Computed properties of Mg2Cd2Zn2Se3S3 (P1)

Mg2Cd2Zn2Se3S3 was derived from MgCdZnSe3 (Cm; itself made from ZnSe by substitution) by replacing 50% of the Se by S in an ordered pattern.

Method
We optimised the atoms and lattice with plane-wave r2SCAN in our DFT code. For comparison we relaxed it with the hybrid HSE06 (our DFT code) and PBEsol (our DFT code).

Computing times, on virtual CPUs of a shared AMD EPYC server
Method | k-points | One run
r2SCAN (our DFT code) | 4×4×4 | 2.3 min on 1 CPU
PBEsol (our DFT code) | 4×4×4 | 1.7 min on 1 CPU
r2SCAN+D3(BJ) (our DFT code) | 4×4×4 | 93 s on 1 CPU
HISS (our DFT code) | 3×3×3 | 1.9 min on 2 CPUs
HSE06 (our DFT code) | 3×3×3 | 1.8 min on 2 CPUs
One run is the wall time to compute the 12-atom cell from scratch, at fixed geometry with those k-points, plus any analysis of its bands, orbitals and charges, which differs between methods. Semilocal runs correct the energies, forces and stresses of HISS (our DFT code) and HSE06 (our DFT code) for a coarse k-mesh, and a single run's time leaves them out.

The formation energy's elemental references include the S8 molecule. The HSE06 k-mesh is coarse, which can put its gap about 0.05 eV off.

Structure
The crystal is triclinic (P1). Its primitive cell in POSCAR format:
Mg2Cd2Zn2Se3S3
1.0
6.755 -2.0418 -0.022
4.2818 2.0422 5.2275
-2.4733 -4.0837 5.2491
Mg Zn S Se Cd
2 2 3 3 2
Direct
0.3453 0.3276 0.0073
0.8298 0.8422 0.4899
0.6599 0.675 0.0076
0.1578 0.1653 0.5039
0.3903 0.6195 0.1143
0.8883 0.1165 0.6145
0.7007 0.9497 0.124
0.0332 0.3052 0.1349
0.536 0.8076 0.637
0.2004 0.4506 0.6255
0.0001 0.9933 0.9959
0.5083 0.4973 0.4955

Properties
Method | Band gap (eV) | Formation energy (eV/atom) | Volume per atom (Å³) | Mean static permittivity
r2SCAN | 2.24 | −1.082 | 24.10 | 8.3
HSE06 | 2.71 | −1.054 | 24.30 | n/a
PBEsol | 1.62 | −0.880 | 23.70 | 8.9

In r2SCAN the gap is direct in this ordered cell; the valence edge is mainly Se p and S p. Local-orbital PBEsol in the program CP2K has no result, as its relaxation didn't settle in 14 steps. SCAN+rVV10 in the program VASP has no result, as its relaxation didn't settle in 14 steps.

Stability
At 0 K, r2SCAN finds no imaginary vibration at the zone centre.